Relaxed structures: Cd8SSe2Te5

In Cd8SSe2Te5, every Cd atom was replaced by Zn or Pb. Each began in the structure of Cd8SSe2Te5, and the atoms and the lattice relaxed within its symmetry.

Cd8SSe2Te5 (Pmm2), relaxed in HSE06 (VASP):
{"group": "Pmm2", "cell": {"a": 4.508, "b": 18.063, "c": 6.355}, "sites": [["Cd", "1a", 0, 0, 0.0118], ["Cd", "1b", 0, 0.5, 0.9646], ["Cd", "2g", 0, 0.2543, 0.9813], ["Cd", "2h", 0.5, 0.1354, 0.5155], ["Cd", "2h", 0.5, 0.3832, 0.5163], ["S", "1d", 0.5, 0.5, 0.7511], ["Se", "2h", 0.5, 0.2584, 0.75], ["Te", "1c", 0.5, 0, 0.7472], ["Te", "2g", 0, 0.1309, 0.2511], ["Te", "2g", 0, 0.3794, 0.2484]]}

Cd8SSe2Te5 (Pmm2), relaxed in PBEsol (VASP):
{"group": "Pmm2", "cell": {"a": 4.467, "b": 17.888, "c": 6.282}, "sites": [["Cd", "1a", 0, 0, 0.012], ["Cd", "1b", 0, 0.5, 0.9636], ["Cd", "2g", 0, 0.2544, 0.9811], ["Cd", "2h", 0.5, 0.1355, 0.516], ["Cd", "2h", 0.5, 0.3836, 0.5161], ["S", "1d", 0.5, 0.5, 0.7521], ["Se", "2h", 0.5, 0.2587, 0.75], ["Te", "1c", 0.5, 0, 0.7468], ["Te", "2g", 0, 0.1309, 0.2512], ["Te", "2g", 0, 0.3795, 0.2484]]}

Zn8SSe2Te5 (Pmm2), relaxed in PBEsol (VASP):
{"group": "Pmm2", "cell": {"a": 4.16, "b": 16.658, "c": 5.85}, "sites": [["S", "1d", 0.5, 0.5, 0.7515], ["Se", "2h", 0.5, 0.259, 0.7499], ["Te", "1c", 0.5, 0, 0.747], ["Te", "2g", 0, 0.1311, 0.2504], ["Te", "2g", 0, 0.3795, 0.2492], ["Zn", "1a", 0, 0, 0.0114], ["Zn", "1b", 0, 0.5, 0.9629], ["Zn", "2g", 0, 0.2547, 0.9798], ["Zn", "2h", 0.5, 0.1365, 0.515], ["Zn", "2h", 0.5, 0.3843, 0.5194]]}

Zn8SSe2Te5 (Pmm2), relaxed in r2SCAN (VASP):
{"group": "Pmm2", "cell": {"a": 4.187, "b": 16.763, "c": 5.889}, "sites": [["S", "1d", 0.5, 0.5, 0.7494], ["Se", "2h", 0.5, 0.2585, 0.7497], ["Te", "1c", 0.5, 0, 0.7492], ["Te", "2g", 0, 0.1311, 0.2515], ["Te", "2g", 0, 0.3794, 0.2481], ["Zn", "1a", 0, 0, 0.0131], ["Zn", "1b", 0, 0.5, 0.9626], ["Zn", "2g", 0, 0.2542, 0.98], ["Zn", "2h", 0.5, 0.1359, 0.5155], ["Zn", "2h", 0.5, 0.3838, 0.518]]}
